Computed properties of Ti5Mo4Fe (P4/mmm)

Ti5Mo4Fe was derived from Nb5Mo4Fe (P4/mmm) by replacing Nb by Ti.

How was it computed?
GPAW relaxed the cell in PBEsol, with GPAW's PBE PAW data sets, plane waves to 550 eV, Gaussian smearing of 0.1 eV. A copy was also relaxed with the machine-learned potential SevenNet-l3i5 and r2SCAN (VASP).

Computing times, on virtual CPUs of a shared Intel Xeon server
Method | k-points | One run
PBEsol (GPAW) | 10×10×2 | 3.5 min on 8 CPUs
r2SCAN (VASP) | 10×10×2 | not given
MS-PBEl (VASP) | 10×10×2 | not given
SevenNet-l3i5 | n/a | under 1 s on 1 CPU
One run is the wall time to compute the 10-atom cell from scratch, at fixed geometry with those k-points, plus any analysis of its bands, orbitals and charges, which differs between methods.

The properties listed below are for a state with no moment on Fe. The density of states is a broadened average over interpolated bands, and can be 20% or more from the value at the Fermi level itself.

Where are the atoms?
The crystal is tetragonal (P4/mmm). Its primitive cell in extended XYZ format, in Å:
10
Lattice="3.0712 0 0 0 3.0712 0 0 0 15.6363" pbc="T T T"
Fe 1.536 1.536 7.818
Ti 0 0 0
Ti 0 0 3.206
Ti 0 0 12.43
Ti 0 0 6.382
Ti 0 0 9.254
Mo 1.536 1.536 1.599
Mo 1.536 1.536 14.037
Mo 1.536 1.536 4.777
Mo 1.536 1.536 10.859

What is known of its stability?
At 0 K, SevenNet-l3i5 finds no imaginary vibration in a supercell of 40 atoms.

What does the calculation predict?
Property | Method and value
Formation energy (eV/atom) | PBEsol gives −0.111, SevenNet-l3i5 gives −0.303, r2SCAN gives −0.033
Volume per atom (Å³) | PBEsol gives 14.75, SevenNet-l3i5 gives 15.28, r2SCAN gives 15.16
Bulk modulus (GPa) | SevenNet-l3i5 gives 205
Density of states at E_F (states/eV per atom) | PBEsol gives 1.31, r2SCAN gives 1.30

It has no band gap in PBEsol, and the states at the Fermi level are mainly Mo d and Ti d.